Relaxed structures: Mg14SiBi

Biaxial strain was applied to Mg14SiBi in the (001) plane. Positive strain is tensile. Indices refer to the conventional cell of the ordered crystal (Amm2). On the hexagonal axes of the simpler crystal in which Mg and Bi aren't told apart, (001) is of the type {10-10}. The atoms and the rest of the lattice relaxed, so that the only stress is the imposed one.

Mg14SiBi (Amm2), relaxed in PBE (VASP):
{"group": "Amm2", "cell": {"a": 10.223, "b": 6.487, "c": 10.969}, "sites": [["Bi", "2b", 0.5, 0, 0.6688], ["Mg", "2a", 0, 0, 0.1644], ["Mg", "2a", 0, 0, 0.6629], ["Mg", "4c", 0.2437, 0, 0.8359], ["Mg", "4c", 0.2561, 0, 0.3321], ["Mg", "4d", 0, 0.2461, 0.4148], ["Mg", "4e", 0.5, 0.2477, 0.9154], ["Mg", "8f", 0.2531, 0.2416, 0.0828], ["Si", "2b", 0.5, 0, 0.1762]]}

Mg14SiBi (Amm2), -1.5% biaxial strain in the (001) plane, relaxed in PBE (VASP):
{"group": "Amm2", "cell": {"a": 10.067, "b": 6.39, "c": 11.156}, "sites": [["Bi", "2b", 0.5, 0, 0.6684], ["Mg", "2a", 0, 0, 0.1669], ["Mg", "2a", 0, 0, 0.6653], ["Mg", "4c", 0.2441, 0, 0.8354], ["Mg", "4c", 0.2561, 0, 0.3301], ["Mg", "4d", 0, 0.2464, 0.4177], ["Mg", "4e", 0.5, 0.2479, 0.9149], ["Mg", "8f", 0.2541, 0.2415, 0.0818], ["Si", "2b", 0.5, 0, 0.1758]]}

Mg14SiBi (Amm2), -0.75% biaxial strain in the (001) plane, relaxed in PBE (VASP):
{"group": "Amm2", "cell": {"a": 10.144, "b": 6.439, "c": 11.045}, "sites": [["Bi", "2b", 0.5, 0, 0.6687], ["Mg", "2a", 0, 0, 0.1656], ["Mg", "2a", 0, 0, 0.664], ["Mg", "4c", 0.2439, 0, 0.8356], ["Mg", "4c", 0.2561, 0, 0.3312], ["Mg", "4d", 0, 0.2463, 0.4161], ["Mg", "4e", 0.5, 0.2478, 0.9152], ["Mg", "8f", 0.2535, 0.2416, 0.0823], ["Si", "2b", 0.5, 0, 0.176]]}

Mg14SiBi (Amm2), +0.75% biaxial strain in the (001) plane, relaxed in PBE (VASP):
{"group": "Amm2", "cell": {"a": 10.297, "b": 6.536, "c": 10.909}, "sites": [["Bi", "2b", 0.5, 0, 0.6687], ["Mg", "2a", 0, 0, 0.1631], ["Mg", "2a", 0, 0, 0.6619], ["Mg", "4c", 0.2434, 0, 0.8362], ["Mg", "4c", 0.2561, 0, 0.3329], ["Mg", "4d", 0, 0.2459, 0.4136], ["Mg", "4e", 0.5, 0.2475, 0.9155], ["Mg", "8f", 0.2527, 0.2415, 0.0833], ["Si", "2b", 0.5, 0, 0.1764]]}

Mg14SiBi (Amm2), +1.5% biaxial strain in the (001) plane, relaxed in PBE (VASP):
{"group": "Amm2", "cell": {"a": 10.374, "b": 6.585, "c": 10.854}, "sites": [["Bi", "2b", 0.5, 0, 0.6687], ["Mg", "2a", 0, 0, 0.1617], ["Mg", "2a", 0, 0, 0.6608], ["Mg", "4c", 0.2432, 0, 0.8366], ["Mg", "4c", 0.2562, 0, 0.3337], ["Mg", "4d", 0, 0.2458, 0.4124], ["Mg", "4e", 0.5, 0.2474, 0.9156], ["Mg", "8f", 0.2524, 0.2415, 0.0839], ["Si", "2b", 0.5, 0, 0.1765]]}

Mg14SiBi (Amm2), +1.5% biaxial strain in the (001) plane, other dimensions held, relaxed in PBE (VASP):
{"group": "Amm2", "cell": {"a": 10.374, "b": 6.585, "c": 10.969}, "sites": [["Bi", "2b", 0.5, 0, 0.6686], ["Mg", "2a", 0, 0, 0.163], ["Mg", "2a", 0, 0, 0.6619], ["Mg", "4c", 0.2436, 0, 0.8363], ["Mg", "4c", 0.2562, 0, 0.333], ["Mg", "4d", 0, 0.2459, 0.4136], ["Mg", "4e", 0.5, 0.2478, 0.915], ["Mg", "8f", 0.2531, 0.2413, 0.0834], ["Si", "2b", 0.5, 0, 0.1774]]}
